Relaxed structures: HfTa2TiSi4

In HfTa2TiSi4, every Ta atom was replaced by V or Nb. Each began in the structure of HfTa2TiSi4, and the atoms and the lattice relaxed within its symmetry.

HfTa2TiSi4 (R3m), unstable to distortion according to a learned potential, relaxed in PBEsol (VASP):
{"group": "R3m", "cell": {"a": 3.634, "c": 35.543}, "sites": [["Hf", "3a", 0, 0, 0.9992], ["Si", "3a", 0, 0, 0.1265], ["Si", "3a", 0, 0, 0.3777], ["Si", "3a", 0, 0, 0.6208], ["Si", "3a", 0, 0, 0.8753], ["Ta", "3a", 0, 0, 0.5003], ["Ta", "3a", 0, 0, 0.7527], ["Ti", "3a", 0, 0, 0.2477]]}

HfTa2TiSi4 (R3m), unstable to distortion according to a learned potential, relaxed in vdW-DF-cx (SIESTA):
{"group": "R3m", "cell": {"a": 3.653, "c": 35.788}, "sites": [["Hf", "3a", 0, 0, 0.0007], ["Si", "3a", 0, 0, 0.125], ["Si", "3a", 0, 0, 0.379], ["Si", "3a", 0, 0, 0.6223], ["Si", "3a", 0, 0, 0.8736], ["Ta", "3a", 0, 0, 0.2473], ["Ta", "3a", 0, 0, 0.4998], ["Ti", "3a", 0, 0, 0.7524]]}

HfV2TiSi4 (R3m), unstable to distortion according to a learned potential, relaxed in PBEsol (VASP):
{"group": "R3m", "cell": {"a": 4.027, "c": 25.071}, "sites": [["Hf", "3a", 0, 0, 0.0032], ["Si", "3a", 0, 0, 0.1319], ["Si", "3a", 0, 0, 0.3938], ["Si", "3a", 0, 0, 0.6157], ["Si", "3a", 0, 0, 0.8582], ["Ti", "3a", 0, 0, 0.2423], ["V", "3a", 0, 0, 0.4977], ["V", "3a", 0, 0, 0.7571]]}

HfV2TiSi4 (R3m), unstable to distortion according to a learned potential, relaxed in vdW-DF-cx (SIESTA):
{"group": "R3m", "cell": {"a": 4.058, "c": 25.216}, "sites": [["Hf", "3a", 0, 0, 0.9968], ["Si", "3a", 0, 0, 0.1416], ["Si", "3a", 0, 0, 0.3841], ["Si", "3a", 0, 0, 0.6069], ["Si", "3a", 0, 0, 0.8676], ["Ti", "3a", 0, 0, 0.7576], ["V", "3a", 0, 0, 0.2431], ["V", "3a", 0, 0, 0.5023]]}

HfNb2TiSi4 (R3m), relaxed in PBEsol (VASP):
{"group": "R3m", "cell": {"a": 3.633, "c": 35.495}, "sites": [["Hf", "3a", 0, 0, 0.9993], ["Nb", "3a", 0, 0, 0.5003], ["Nb", "3a", 0, 0, 0.7527], ["Si", "3a", 0, 0, 0.1264], ["Si", "3a", 0, 0, 0.3776], ["Si", "3a", 0, 0, 0.6208], ["Si", "3a", 0, 0, 0.8754], ["Ti", "3a", 0, 0, 0.2476]]}

HfNb2TiSi4 (R3m), relaxed in vdW-DF-cx (SIESTA):
{"group": "R3m", "cell": {"a": 3.646, "c": 35.917}, "sites": [["Hf", "3a", 0, 0, 0.0007], ["Nb", "3a", 0, 0, 0.2475], ["Nb", "3a", 0, 0, 0.4998], ["Si", "3a", 0, 0, 0.1248], ["Si", "3a", 0, 0, 0.3789], ["Si", "3a", 0, 0, 0.6225], ["Si", "3a", 0, 0, 0.8736], ["Ti", "3a", 0, 0, 0.7523]]}

HfV2TiSi4 (R3m), held on the lattice of HfTa2TiSi4, relaxed in r2SCAN (VASP):
{"group": "R3m", "cell": {"a": 3.658, "c": 35.868}, "sites": [["Hf", "3a", 0, 0, 0.9972], ["Si", "3a", 0, 0, 0.1315], ["Si", "3a", 0, 0, 0.3784], ["Si", "3a", 0, 0, 0.6162], ["Si", "3a", 0, 0, 0.8738], ["Ti", "3a", 0, 0, 0.7552], ["V", "3a", 0, 0, 0.244], ["V", "3a", 0, 0, 0.5037]]}

HfV2TiSi4 (R3m), held on the lattice of HfTa2TiSi4, relaxed in PBEsol (VASP):
{"group": "R3m", "cell": {"a": 3.634, "c": 35.542}, "sites": [["Hf", "3a", 0, 0, 0.0026], ["Si", "3a", 0, 0, 0.1264], ["Si", "3a", 0, 0, 0.384], ["Si", "3a", 0, 0, 0.6211], ["Si", "3a", 0, 0, 0.8686], ["Ti", "3a", 0, 0, 0.2446], ["V", "3a", 0, 0, 0.4967], ["V", "3a", 0, 0, 0.756]]}

HfV2TiSi4 (R3m), held on the lattice of HfTa2TiSi4, relaxed in vdW-DF-cx (SIESTA):
{"group": "R3m", "cell": {"a": 3.653, "c": 35.788}, "sites": [["Hf", "3a", 0, 0, 0.0025], ["Si", "3a", 0, 0, 0.1263], ["Si", "3a", 0, 0, 0.3834], ["Si", "3a", 0, 0, 0.6214], ["Si", "3a", 0, 0, 0.8689], ["Ti", "3a", 0, 0, 0.2449], ["V", "3a", 0, 0, 0.497], ["V", "3a", 0, 0, 0.7555]]}
